Relaxed structures: Ti5Ga3

One point defect at a time was put into Ti5Ga3: Ti vacancy (6-fold site); Ga vacancy (next to 2 Ga and 8 Ti). The perfect cell has 32 atoms. Its lattice was held, and the atoms relaxed.

Ti5Ga3 (C2/c), spin-polarized, relaxed in r2SCAN:
{"group": "C2/c", "cell": {"a": 11.363, "b": 10.226, "c": 4.955, "beta": 115.85}, "sites": [["Ga", "4e", 0, 0, 0.25], ["Ga", "8f", 0.1636, 0.3364, 0.6635], ["Ti", "4e", 0, 0.5, 0.25], ["Ti", "8f", 0.0782, 0.2226, 0.0782], ["Ti", "8f", 0.2226, 0.0782, 0.7227]]}

Ti5Ga3 (started in C2/c), spin-polarized, relaxed in PBEsol (doubtful: it relaxed to a cell whose proportions differ from the given one's by over 8%):
{"group": "I4/mcm", "cell": {"a": 10.115, "c": 4.923}, "sites": [["Ga", "4a", 0, 0, 0.25], ["Ga", "8h", 0.1642, 0.3358, 0], ["Ti", "4b", 0, 0.5, 0.25], ["Ti", "16k", 0.0781, 0.2224, 0.5]]}

A neutral Ti vacancy (6-fold site) in Ti5Ga3 (C2/c), 32-atom cell, spin-polarized, relaxed in r2SCAN:
{"group": "C2", "cell": {"a": 11.363, "b": 10.226, "c": 9.911, "beta": 115.85}, "sites": [["Ga", "2a", 0, 0.9992, 0], ["Ga", "2b", 0, 0.001, 0.5], ["Ga", "4c", 0.0052, 0, 0.2529], ["Ga", "4c", 0.1587, 0.6597, 0.7085], ["Ga", "4c", 0.1616, 0.3406, 0.4519], ["Ga", "4c", 0.1631, 0.3354, 0.962], ["Ga", "4c", 0.166, 0.6649, 0.2034], ["Ti", "2b", 0, 0.4995, 0.5], ["Ti", "4c", 0.0009, 0.5, 0.2274], ["Ti", "4c", 0.0764, 0.7789, 0.9141], ["Ti", "4c", 0.0769, 0.2248, 0.6649], ["Ti", "4c", 0.0799, 0.2204, 0.1629], ["Ti", "4c", 0.0801, 0.776, 0.4147], ["Ti", "4c", 0.218, 0.9211, 0.7367], ["Ti", "4c", 0.2198, 0.0758, 0.9825], ["Ti", "4c", 0.2252, 0.0812, 0.4895], ["Ti", "4c", 0.227, 0.9215, 0.2358]]}

A neutral Ti vacancy (6-fold site) in Ti5Ga3 (C2/c), 32-atom cell, spin-polarized, relaxed in PBEsol (doubtful: it relaxed to a cell whose proportions differ from the given one's by over 8%):
{"group": "C2", "cell": {"a": 11.249, "b": 10.115, "c": 9.845, "beta": 115.95}, "sites": [["Ga", "2a", 0, 0.9986, 0], ["Ga", "2b", 0, 0.0015, 0.5], ["Ga", "4c", 0.0075, 0.9997, 0.2544], ["Ga", "4c", 0.1568, 0.6586, 0.7083], ["Ga", "4c", 0.1604, 0.339, 0.9639], ["Ga", "4c", 0.1637, 0.3385, 0.452], ["Ga", "4c", 0.167, 0.6662, 0.2028], ["Ti", "2b", 0, 0.495, 0.5], ["Ti", "4c", 0.0043, 0.5006, 0.2289], ["Ti", "4c", 0.0751, 0.2272, 0.6669], ["Ti", "4c", 0.0787, 0.7738, 0.4128], ["Ti", "4c", 0.0794, 0.7813, 0.914], ["Ti", "4c", 0.0836, 0.2172, 0.1652], ["Ti", "4c", 0.2145, 0.9186, 0.7347], ["Ti", "4c", 0.2159, 0.0794, 0.9809], ["Ti", "4c", 0.228, 0.0795, 0.4931], ["Ti", "4c", 0.2303, 0.923, 0.2354]]}

A neutral Ga vacancy (next to 2 Ga and 8 Ti) in Ti5Ga3 (C2/c), 32-atom cell, spin-polarized, relaxed in r2SCAN:
{"group": "C2", "cell": {"a": 11.363, "b": 10.226, "c": 9.911, "beta": 115.85}, "sites": [["Ga", "2b", 0, 0.0006, 0.5], ["Ga", "4c", 0.0009, 0.9999, 0.7644], ["Ga", "4c", 0.163, 0.662, 0.9555], ["Ga", "4c", 0.1632, 0.3342, 0.7053], ["Ga", "4c", 0.1646, 0.3381, 0.2087], ["Ga", "4c", 0.1647, 0.6656, 0.458], ["Ti", "2a", 0, 0.4994, 0], ["Ti", "2b", 0, 0.5004, 0.5], ["Ti", "4c", 0.0013, 0.4997, 0.2566], ["Ti", "4c", 0.0771, 0.2211, 0.4103], ["Ti", "4c", 0.0774, 0.7791, 0.666], ["Ti", "4c", 0.0779, 0.7749, 0.1608], ["Ti", "4c", 0.0783, 0.2253, 0.9174], ["Ti", "4c", 0.2208, 0.924, 0.4816], ["Ti", "4c", 0.2217, 0.0776, 0.738], ["Ti", "4c", 0.2239, 0.0776, 0.2338], ["Ti", "4c", 0.2252, 0.9206, 0.9917]]}

A neutral Ga vacancy (next to 2 Ga and 8 Ti) in Ti5Ga3 (C2/c), 32-atom cell, spin-polarized, relaxed in PBEsol (doubtful: it relaxed to a cell whose proportions differ from the given one's by over 8%):
{"group": "C2", "cell": {"a": 11.249, "b": 10.115, "c": 9.845, "beta": 115.95}, "sites": [["Ga", "2b", 0, 0.9999, 0.5], ["Ga", "4c", 0.0008, 0, 0.7635], ["Ga", "4c", 0.1622, 0.3345, 0.7047], ["Ga", "4c", 0.1633, 0.6631, 0.9563], ["Ga", "4c", 0.1653, 0.6655, 0.4583], ["Ga", "4c", 0.1663, 0.3369, 0.2096], ["Ti", "2a", 0, 0.4989, 0], ["Ti", "2b", 0, 0.5011, 0.5], ["Ti", "4c", 0.0025, 0.5001, 0.2526], ["Ti", "4c", 0.0766, 0.7788, 0.667], ["Ti", "4c", 0.0774, 0.2198, 0.4092], ["Ti", "4c", 0.0783, 0.2247, 0.9194], ["Ti", "4c", 0.0786, 0.7769, 0.1596], ["Ti", "4c", 0.2205, 0.9237, 0.4806], ["Ti", "4c", 0.2208, 0.078, 0.7389], ["Ti", "4c", 0.2232, 0.0776, 0.2314], ["Ti", "4c", 0.2246, 0.9206, 0.9923]]}
